Computed properties of LuCoNiAs2 (P4/nmm)

This crystal was derived from LaCoNiAs2 (P4/nmm) by replacing La by Lu.

Method
r2SCAN: meta-GGA DFT (VASP), gave the structure
MACE-MPA-0: machine-learned potential, relaxed for itself
SOGGA: plane-wave DFT (VASP), relaxed for itself

Computing times, on virtual CPUs of a shared AMD EPYC server
Method | k-points | One run
r2SCAN (VASP) | 8×8×4 | not given
r2SCAN (GPAW) | 8×8×4 | 6.8 min on 8 CPUs
SOGGA (VASP) | 8×8×4 | not given
MACE-MPA-0 | n/a | under 1 s on 1 CPU
PBEsol+DMFT (w2dynamics) | 8×8×4 | not given
One run is the wall time to compute the 10-atom cell from scratch, at fixed geometry with those k-points, plus any analysis of its bands, orbitals and charges, which differs between methods. DMFT's k-points and times are for primitive cells, which can have fewer atoms, and one run covers its bands and all the iterations of its loop.

The properties listed below are for a state with no moment on Co or Ni. SOGGA is a GGA for solids, which keeps the gradient expansion to second order. The density of states is a broadened average over interpolated bands, and can be 20% or more from the value at the Fermi level itself.

Properties
Formation energy (eV/atom): r2SCAN gives −0.723, MACE-MPA-0 gives −0.697, SOGGA gives −0.779
Volume per atom (Å³): r2SCAN gives 15.21, MACE-MPA-0 gives 15.45, SOGGA gives 14.80
Density of states at E_F (states/eV per atom): r2SCAN gives 0.44, SOGGA gives 0.48

It has no band gap in r2SCAN, and the states at the Fermi level are mainly Ni d and Co d. Dynamical mean-field theory (PBEsol+DMFT in w2dynamics; U = 7.3 eV and J = 0.88 eV on Co d; U = 8.5 eV and J = 0.93 eV on Ni d; a static U of 2 eV on As p; no 4f states) describes the paramagnet at 600 K. Such results depend on U and J, and some true Mott insulators stay metals. The paramagnet is a Fermi liquid. It has a mass enhancement of 1.2 and no large unscreened d moment.

Stability
At 0 K, MACE-MPA-0 finds a vibration that is very soft or unstable.

Structure
The crystal is tetragonal, P4/nmm (No. 129, origin choice 1), with a = 4.051 Å, c = 9.266 Å. Its sites are Co 2c (0, 1/2, 0.385); Ni 2a (0, 0, 0); As 2b (0, 0, 1/2), 2c (0, 1/2, 0.139); Lu 2c (1/2, 0, 0.250).